Relaxed structures: LiH2OCl

In LiH2OCl, a fraction x of the Cl atoms was replaced by Br. Every composition used one cell of 20 atoms with 4 of these sites, and the atoms and the lattice relaxed.

LiH2OCl (Cmcm), relaxed in PBEsol (VASP):
{"group": "Cmcm", "cell": {"a": 7.558, "b": 7.552, "c": 7.515}, "sites": [["Cl", "8g", 0.2384, 0.4686, 0.75], ["H", "16h", 0.1027, 0.1811, 0.0755], ["Li", "4b", 0, 0.5, 0], ["Li", "4c", 0, 0.1861, 0.75], ["O", "8f", 0, 0.2328, 0.0101]]}

LiH2OCl (Cmcm), relaxed in PBE+D3 (CP2K):
{"group": "Cmcm", "cell": {"a": 7.569, "b": 7.657, "c": 7.519}, "sites": [["Cl", "8g", 0.2406, 0.4745, 0.75], ["H", "16h", 0.1017, 0.1836, 0.0735], ["Li", "4b", 0, 0.5, 0], ["Li", "4c", 0, 0.1741, 0.75], ["O", "8f", 0, 0.2344, 0.0083]]}

Li4H8O4BrCl3 (Pm), relaxed in PBEsol (VASP):
{"group": "Pm", "cell": {"a": 5.408, "b": 7.568, "c": 5.43, "beta": 90.35}, "sites": [["Br", "1b", 0.2898, 0.5, 0.767], ["Cl", "1a", 0.2303, 0, 0.7125], ["Cl", "1a", 0.7065, 0, 0.2242], ["Cl", "1b", 0.7742, 0.5, 0.2897], ["H", "2c", 0.0836, 0.323, 0.2916], ["H", "2c", 0.2816, 0.3179, 0.0862], ["H", "2c", 0.7136, 0.172, 0.9116], ["H", "2c", 0.9256, 0.1765, 0.7194], ["Li", "1a", 0.1724, 0, 0.1844], ["Li", "1b", 0.7958, 0.5, 0.8215], ["Li", "2c", 0.511, 0.2412, 0.4898], ["O", "2c", 0.2321, 0.2545, 0.2395], ["O", "2c", 0.768, 0.2377, 0.7623]]}

Li2H4O2BrCl (P21/m), relaxed in PBE+D3 (CP2K):
{"group": "P2_1/m", "cell": {"a": 5.48, "b": 7.644, "c": 5.575, "beta": 90.48}, "sites": [["Br", "2e", 0.2845, 0.75, 0.7701], ["Cl", "2e", 0.2327, 0.25, 0.7202], ["H", "4f", 0.0797, 0.5665, 0.2869], ["H", "4f", 0.2849, 0.5725, 0.0997], ["Li", "2d", 0.5, 0, 0.5], ["Li", "2e", 0.1998, 0.25, 0.158], ["O", "4f", 0.2327, 0.5057, 0.2429]]}

LiH2OBr (Cmcm), relaxed in PBE+D3 (CP2K):
{"group": "Cmcm", "cell": {"a": 8.052, "b": 7.904, "c": 7.808}, "sites": [["Br", "8g", 0.2449, 0.4738, 0.75], ["H", "16h", 0.0957, 0.1918, 0.0649], ["Li", "4b", 0, 0.5, 0], ["Li", "4c", 0, 0.1873, 0.75], ["O", "8f", 0, 0.2415, 0.0029]]}
